Ba3CaTe2Se2 (Cmmm)

This crystal was modelled from Ba3CaSe4 (Cmmm) by replacing 50% of the Se by Te in an ordered pattern.

Method
HSE06: hybrid DFT (VASP), gave the structure
r2SCAN: meta-GGA DFT (VASP), relaxed for itself
PET-MAD-S 1.6: machine-learned potential, relaxed for itself
TASK: meta-GGA DFT (GPAW), at the HSE06 geometry

Computing times, on virtual CPUs of a shared Intel Xeon server
Method | k-points | One run
HSE06 (VASP) | 2×2×4 | not given
r2SCAN (VASP) | 3×3×5 | not given
TASK (GPAW) | 3×3×5 | 4.1 min on 2 CPUs
HLE17 (VASP) | 3×3×5 | not given
M06 (VASP) | 2×2×3 | not given
PET-MAD-S 1.6 | n/a | under 1 s on 1 CPU
One run is the wall time to compute the 8-atom cell from scratch, at fixed geometry with those k-points, plus any analysis of its bands, orbitals and charges, which differs between methods. Semilocal runs correct the energies, forces and stresses of HSE06 (VASP) for a coarse k-mesh, and a single run's time leaves them out.

Spin-orbit coupling is left out of the properties listed below, though the crystal holds Te. The HSE06 k-mesh is coarse, which can put its gap about 0.05 eV off.

Structure
The crystal is orthorhombic (Cmmm). Its primitive cell in extended XYZ format, in Å:
8
Lattice="4.7666 -6.6237 0 4.7666 6.6237 0 0 0 4.776" pbc="T T T"
Ca 4.767 0 0
Se 2.493 0 2.388
Se 7.04 0 2.388
Te 4.767 -3.172 0
Te 4.767 3.172 0
Ba 0 0 0
Ba 2.383 3.312 2.388
Ba 2.383 -3.312 2.388

Ca has 4 Se at 3.30 and 2 Te at 3.17 Å.

Properties
Property | Method and value
Band gap (eV) | HSE06 gives 2.43, r2SCAN gives 2.05, TASK gives 3.00
Formation energy (eV/atom) | HSE06 gives −2.049, r2SCAN gives −2.128, PET-MAD-S 1.6 gives −2.170
Volume per atom (Å³) | HSE06 gives 37.70, r2SCAN gives 37.97, PET-MAD-S 1.6 gives 37.52
Bulk modulus (GPa) | PET-MAD-S 1.6 gives 36
Harmonic-mean hole mass (m_e) | HSE06 gives 0.40, r2SCAN gives 0.43

In HSE06 the gap is direct; the valence edge is mainly Te p and Se p; the conduction edge is mainly Ba d.

Stability
At 0 K, PET-MAD-S 1.6 finds no imaginary vibration in a supercell of 64 atoms. Its HSE06 energy of mixing from Ba3CaSe4 and Ba3CaTe4 in the Cmmm structure is +51 meV/atom.